Trigonal Sn4SSe5Te2 from first principles

This crystal was modelled from Pt4SSe5Te2 (P3m1; itself made from PtSe2 by substitution) by replacing Pt by Sn.

The geometry is from PBE+D3(BJ) (VASP, 450 eV cutoff) under symmetry constraints. Single-point runs followed with r2SCAN (VASP).

Computing times, on virtual CPUs of a shared server
Method | k-points | One run
PBE+D3(BJ) (VASP) | 10×10×2 | 3.8 min on 2 CPUs
r2SCAN (VASP) | 10×10×2 | 15 min on 6 CPUs
One run is the wall time to compute the 12-atom cell from scratch, at fixed geometry with those k-points, plus any analysis of its bands, orbitals and charges, which differs between methods.

The cell's proportions changed by 26% as it relaxed. The density of states is a broadened average over interpolated bands, and can be 20% or more from the value at the Fermi level itself. The formation energy's elemental references include the S8 molecule.

Property | PBE+D3(BJ) | r2SCAN
Formation energy (eV/atom) | −0.298 | n/a
Volume per atom (Å³) | 26.33 | n/a
Density of states within 0.4 eV of E_F (states/eV per atom) | 0.28 | 0.23

It has no band gap in PBE+D3(BJ), and the states at the Fermi level are mainly Te p and Se p.

Trigonal, P3m1 (No. 156), with a = 3.862 Å, c = 24.461 Å
S 1b (1/3, 2/3, 0.5553)
Se 1c (2/3, 1/3, 0.1879), 1b (1/3, 2/3, 0.0759), 1c (2/3, 1/3, 0.4319), 1b (1/3, 2/3, 0.3180), 1b (1/3, 2/3, 0.8161)
Te 1c (2/3, 1/3, 0.6724), 1c (2/3, 1/3, 0.9322)
Sn 1a (0, 0, 0.0108), 1a (0, 0, 0.2530), 1a (0, 0, 0.4963), 1a (0, 0, 0.7502)